Relaxed structures: Ni2Ge

In Ni2Ge at 4.5 GPa, every Ni atom was replaced by Co, Ru or Pd. Each began in the structure of Ni2Ge, and the atoms and the lattice relaxed at 4.5 GPa within its symmetry.

Co2Ge (P63/mmc), at 4.5 GPa, relaxed in r2SCAN (VASP):
{"group": "P6_3/mmc", "cell": {"a": 3.934, "c": 4.905}, "sites": [["Co", "2a", 0, 0, 0], ["Co", "2d", "1/3", "2/3", 0.75], ["Ge", "2c", "1/3", "2/3", 0.25]]}

Co2Ge (P63/mmc), at 4.5 GPa, relaxed in PBEsol (GPAW):
{"group": "P6_3/mmc", "cell": {"a": 3.936, "c": 4.906}, "sites": [["Co", "2a", 0, 0, 0], ["Co", "2d", "1/3", "2/3", 0.75], ["Ge", "2c", "1/3", "2/3", 0.25]]}

Ru2Ge (P63/mmc), at 4.5 GPa, spin-polarized, relaxed in r2SCAN (VASP):
{"group": "P6_3/mmc", "cell": {"a": 4.279, "c": 5.21}, "sites": [["Ge", "2c", "1/3", "2/3", 0.25], ["Ru", "2a", 0, 0, 0], ["Ru", "2d", "1/3", "2/3", 0.75]]}

Ru2Ge (P63/mmc), at 4.5 GPa, spin-polarized, relaxed in PBEsol (GPAW):
{"group": "P6_3/mmc", "cell": {"a": 4.246, "c": 5.188}, "sites": [["Ge", "2c", "1/3", "2/3", 0.25], ["Ru", "2a", 0, 0, 0], ["Ru", "2d", "1/3", "2/3", 0.75]]}

Pd2Ge (P63/mmc), at 4.5 GPa, relaxed in r2SCAN (VASP):
{"group": "P6_3/mmc", "cell": {"a": 4.255, "c": 5.58}, "sites": [["Ge", "2c", "1/3", "2/3", 0.25], ["Pd", "2a", 0, 0, 0], ["Pd", "2d", "1/3", "2/3", 0.75]]}

Pd2Ge (P63/mmc), at 4.5 GPa, relaxed in PBEsol (GPAW):
{"group": "P6_3/mmc", "cell": {"a": 4.239, "c": 5.512}, "sites": [["Ge", "2c", "1/3", "2/3", 0.25], ["Pd", "2a", 0, 0, 0], ["Pd", "2d", "1/3", "2/3", 0.75]]}
